Relaxed structures: RuNi3Al4

In RuNi3Al4, one Ru atom in 4 was replaced by Ir, Pt or Au. All runs used one cell of 32 atoms, in which the atoms and the lattice relaxed.

RuNi3Al4 (Cmmm), relaxed in optPBE-vdW (VASP):
{"group": "Cmmm", "cell": {"a": 5.728, "b": 8.411, "c": 4.185}, "sites": [["Al", "4e", 0.25, 0.25, 0], ["Al", "4h", 0.2426, 0, 0.5], ["Ni", "2a", 0, 0, 0], ["Ni", "4j", 0, 0.257, 0.5], ["Ru", "2b", 0, 0.5, 0]]}

Ir substituting for Ru in RuNi3Al4 (Cmmm), 1 in 4, relaxed in r2SCAN (our DFT code):
{"group": "Fmmm", "cell": {"a": 8.276, "b": 11.349, "c": 16.634}, "sites": [["Al", "16k", 0.25, 0.1213, 0.25], ["Al", "16m", 0, 0.1248, 0.1252], ["Al", "16m", 0, 0.1259, 0.3744], ["Al", "16o", 0.2479, 0.1295, 0], ["Ir", "4b", 0, 0, 0.5], ["Ni", "8h", 0, 0.2482, 0.5], ["Ni", "8i", 0, 0, 0.2515], ["Ni", "16j", 0.25, 0.25, 0.1282], ["Ni", "16n", 0.2499, 0, 0.3785], ["Ru", "4a", 0, 0, 0], ["Ru", "8c", 0, 0.25, 0.25]]}

Ir substituting for Ru in RuNi3Al4 (Cmmm), 1 in 4, relaxed in PBEsol (our DFT code):
{"group": "Fmmm", "cell": {"a": 8.273, "b": 11.33, "c": 16.629}, "sites": [["Al", "16k", 0.25, 0.1212, 0.25], ["Al", "16m", 0, 0.1248, 0.1252], ["Al", "16m", 0, 0.1259, 0.3743], ["Al", "16o", 0.2477, 0.1297, 0], ["Ir", "4b", 0, 0, 0.5], ["Ni", "8h", 0, 0.2481, 0.5], ["Ni", "8i", 0, 0, 0.2515], ["Ni", "16j", 0.25, 0.25, 0.1284], ["Ni", "16n", 0.2499, 0, 0.3788], ["Ru", "4a", 0, 0, 0], ["Ru", "8c", 0, 0.25, 0.25]]}

Ir substituting for Ru in RuNi3Al4 (Cmmm), 1 in 4, relaxed in optPBE-vdW (VASP):
{"group": "Fmmm", "cell": {"a": 8.384, "b": 11.448, "c": 16.851}, "sites": [["Al", "16k", 0.25, 0.1213, 0.25], ["Al", "16m", 0, 0.1249, 0.1252], ["Al", "16m", 0, 0.1259, 0.3743], ["Al", "16o", 0.2477, 0.1296, 0], ["Ir", "4b", 0, 0, 0.5], ["Ni", "8h", 0, 0.2482, 0.5], ["Ni", "8i", 0, 0, 0.2516], ["Ni", "16j", 0.25, 0.25, 0.1284], ["Ni", "16n", 0.2497, 0, 0.1214], ["Ru", "4a", 0, 0, 0], ["Ru", "8c", 0, 0.25, 0.25]]}

Ir substituting for Ru in RuNi3Al4 (Cmmm), 1 in 4, relaxed in HSE06 (our DFT code):
{"group": "Fmmm", "cell": {"a": 8.293, "b": 11.262, "c": 16.698}, "sites": [["Al", "16k", 0.25, 0.1217, 0.25], ["Al", "16m", 0, 0.1247, 0.1254], ["Al", "16m", 0, 0.1261, 0.3743], ["Al", "16o", 0.2476, 0.1292, 0], ["Ir", "4b", 0, 0, 0.5], ["Ni", "8h", 0, 0.2478, 0.5], ["Ni", "8i", 0, 0, 0.2523], ["Ni", "16j", 0.25, 0.25, 0.1296], ["Ni", "16n", 0.2498, 0, 0.3799], ["Ru", "4a", 0, 0, 0], ["Ru", "8c", 0, 0.25, 0.25]]}

Pt substituting for Ru in RuNi3Al4 (Cmmm), 1 in 4, relaxed in r2SCAN (our DFT code):
{"group": "Fmmm", "cell": {"a": 8.269, "b": 11.412, "c": 16.618}, "sites": [["Al", "16k", 0.25, 0.1214, 0.25], ["Al", "16m", 0, 0.1249, 0.1252], ["Al", "16m", 0, 0.1268, 0.3738], ["Al", "16o", 0.2454, 0.1306, 0], ["Ni", "8h", 0, 0.2475, 0.5], ["Ni", "8i", 0, 0, 0.2527], ["Ni", "16j", 0.25, 0.25, 0.1279], ["Ni", "16n", 0.2489, 0, 0.1222], ["Pt", "4b", 0, 0, 0.5], ["Ru", "4a", 0, 0, 0], ["Ru", "8c", 0, 0.25, 0.25]]}

Pt substituting for Ru in RuNi3Al4 (Cmmm), 1 in 4, relaxed in PBEsol (our DFT code):
{"group": "Fmmm", "cell": {"a": 8.264, "b": 11.398, "c": 16.609}, "sites": [["Al", "16k", 0.25, 0.1213, 0.25], ["Al", "16m", 0, 0.1249, 0.1252], ["Al", "16m", 0, 0.1268, 0.3738], ["Al", "16o", 0.2453, 0.1307, 0], ["Ni", "8h", 0, 0.2473, 0.5], ["Ni", "8i", 0, 0, 0.2526], ["Ni", "16j", 0.25, 0.25, 0.1281], ["Ni", "16n", 0.2491, 0, 0.1218], ["Pt", "4b", 0, 0, 0.5], ["Ru", "4a", 0, 0, 0], ["Ru", "8c", 0, 0.25, 0.25]]}

Pt substituting for Ru in RuNi3Al4 (Cmmm), 1 in 4, relaxed in optPBE-vdW (VASP):
{"group": "Fmmm", "cell": {"a": 8.374, "b": 11.521, "c": 16.826}, "sites": [["Al", "16k", 0.25, 0.1214, 0.25], ["Al", "16m", 0, 0.125, 0.1252], ["Al", "16m", 0, 0.1269, 0.3737], ["Al", "16o", 0.245, 0.1307, 0], ["Ni", "8h", 0, 0.2473, 0.5], ["Ni", "8i", 0, 0, 0.2527], ["Ni", "16j", 0.25, 0.25, 0.128], ["Ni", "16n", 0.2486, 0, 0.1221], ["Pt", "4b", 0, 0, 0.5], ["Ru", "4a", 0, 0, 0], ["Ru", "8c", 0, 0.25, 0.25]]}

Pt substituting for Ru in RuNi3Al4 (Cmmm), 1 in 4, relaxed in HSE06 (our DFT code):
{"group": "Fmmm", "cell": {"a": 8.307, "b": 11.27, "c": 16.731}, "sites": [["Al", "16k", 0.25, 0.1219, 0.25], ["Al", "16m", 0, 0.125, 0.1255], ["Al", "16m", 0, 0.1272, 0.3735], ["Al", "16o", 0.2444, 0.1305, 0], ["Ni", "8h", 0, 0.2459, 0.5], ["Ni", "8i", 0, 0, 0.2537], ["Ni", "16j", 0.25, 0.25, 0.1295], ["Ni", "16n", 0.249, 0, 0.1207], ["Pt", "4b", 0, 0, 0.5], ["Ru", "4a", 0, 0, 0], ["Ru", "8c", 0, 0.25, 0.25]]}

Au substituting for Ru in RuNi3Al4 (Cmmm), 1 in 4, relaxed in r2SCAN (our DFT code):
{"group": "Fmmm", "cell": {"a": 8.248, "b": 11.558, "c": 16.57}, "sites": [["Al", "16k", 0.25, 0.1215, 0.25], ["Al", "16m", 0, 0.1247, 0.1253], ["Al", "16m", 0, 0.1284, 0.3728], ["Al", "16o", 0.2427, 0.1321, 0], ["Au", "4b", 0, 0, 0.5], ["Ni", "8h", 0, 0.2491, 0.5], ["Ni", "8i", 0, 0, 0.2531], ["Ni", "16j", 0.25, 0.25, 0.1276], ["Ni", "16n", 0.2481, 0, 0.1229], ["Ru", "4a", 0, 0, 0], ["Ru", "8c", 0, 0.25, 0.25]]}

Au substituting for Ru in RuNi3Al4 (Cmmm), 1 in 4, relaxed in PBEsol (our DFT code):
{"group": "Fmmm", "cell": {"a": 8.243, "b": 11.542, "c": 16.561}, "sites": [["Al", "16k", 0.25, 0.1213, 0.25], ["Al", "16m", 0, 0.1246, 0.1253], ["Al", "16m", 0, 0.1283, 0.3728], ["Al", "16o", 0.2426, 0.1322, 0], ["Au", "4b", 0, 0, 0.5], ["Ni", "8h", 0, 0.2488, 0.5], ["Ni", "8i", 0, 0, 0.2531], ["Ni", "16j", 0.25, 0.25, 0.1278], ["Ni", "16n", 0.2484, 0, 0.1225], ["Ru", "4a", 0, 0, 0], ["Ru", "8c", 0, 0.25, 0.25]]}

Au substituting for Ru in RuNi3Al4 (Cmmm), 1 in 4, relaxed in optPBE-vdW (VASP):
{"group": "Fmmm", "cell": {"a": 8.351, "b": 11.675, "c": 16.776}, "sites": [["Al", "16k", 0.25, 0.1214, 0.25], ["Al", "16m", 0, 0.1246, 0.1253], ["Al", "16m", 0, 0.1285, 0.3727], ["Al", "16o", 0.242, 0.1324, 0], ["Au", "4b", 0, 0, 0.5], ["Ni", "8h", 0, 0.2486, 0.5], ["Ni", "8i", 0, 0, 0.2533], ["Ni", "16j", 0.25, 0.25, 0.1277], ["Ni", "16n", 0.248, 0, 0.1227], ["Ru", "4a", 0, 0, 0], ["Ru", "8c", 0, 0.25, 0.25]]}

Au substituting for Ru in RuNi3Al4 (Cmmm), 1 in 4, relaxed in HSE06 (our DFT code):
{"group": "Fmmm", "cell": {"a": 8.269, "b": 11.475, "c": 16.636}, "sites": [["Al", "16k", 0.25, 0.122, 0.25], ["Al", "16m", 0, 0.1249, 0.1251], ["Al", "16m", 0, 0.129, 0.3727], ["Al", "16o", 0.2412, 0.1324, 0], ["Au", "4b", 0, 0, 0.5], ["Ni", "8h", 0, 0.2481, 0.5], ["Ni", "8i", 0, 0, 0.2541], ["Ni", "16j", 0.25, 0.25, 0.1291], ["Ni", "16n", 0.248, 0, 0.1217], ["Ru", "4a", 0, 0, 0], ["Ru", "8c", 0, 0.25, 0.25]]}
